Relaxed structures: Hf2S2SeTe

One point defect at a time was put into Hf2S2SeTe: Se vacancy; Hf vacancy (6-fold site). The perfect cell has 24 atoms. Its lattice was held, and the atoms relaxed.

Hf2S2SeTe (P3m1), relaxed in rVV10:
{"group": "P3m1", "cell": {"a": 3.775, "c": 12.421}, "sites": [["Hf", "1b", "1/3", "2/3", 0.4994], ["Hf", "1b", "1/3", "2/3", 0.9778], ["S", "1c", "2/3", "1/3", 0.3879], ["S", "1c", "2/3", "1/3", 0.871], ["Se", "1a", 0, 0, 0.6299], ["Te", "1a", 0, 0, 0.1339]]}

A neutral Se vacancy in Hf2S2SeTe (P3m1), 24-atom cell, relaxed in rVV10:
{"group": "P3m1", "cell": {"a": 7.55, "c": 12.421}, "sites": [["Hf", "1c", "2/3", "1/3", 0.0239], ["Hf", "1c", "2/3", "1/3", 0.497], ["Hf", "3d", 0.1665, 0.333, 0.0227], ["Hf", "3d", 0.1685, 0.3369, 0.5031], ["S", "1b", "1/3", "2/3", 0.1293], ["S", "1b", "1/3", "2/3", 0.6113], ["S", "3d", 0.3322, 0.1661, 0.1302], ["S", "3d", 0.333, 0.1665, 0.6089], ["Se", "3d", 0.0028, 0.5014, 0.3688], ["Te", "1a", 0, 0, 0.8664], ["Te", "3d", 0.5004, 0.0008, 0.867]]}

A neutral Hf vacancy (6-fold site) in Hf2S2SeTe (P3m1), 24-atom cell, relaxed in rVV10 (doubtful: the cell, or its vacuum, may be too small for this result):
23
Lattice="7.5497 0 0 -3.7748 6.5382 0 0 0 12.421" pbc="T T T"
Hf 3.821 2.211 0.187
Hf -1.827 5.499 0.23
Hf 1.925 5.495 0.189
Hf 0.036 2.216 0.263
S 3.827 4.404 1.448
S 5.685 1.119 1.547
S 1.942 1.138 1.572
S 0.056 4.404 1.573
Se 2.757 3.763 4.348
Se 3.493 6.176 4.644
Se 5.21 3.215 4.651
Se -0.111 6.488 4.742
Hf -1.926 5.437 6.401
Hf 3.703 2.026 6.596
Hf 1.711 5.479 6.592
S 1.647 1.076 7.507
S -0.139 4.166 7.497
S 5.56 1.038 7.786
S 3.664 4.306 7.778
Te 3.794 0.026 10.682
Te 0.052 0.056 10.709
Te -1.825 3.309 10.708
Te 1.9 3.292 10.701
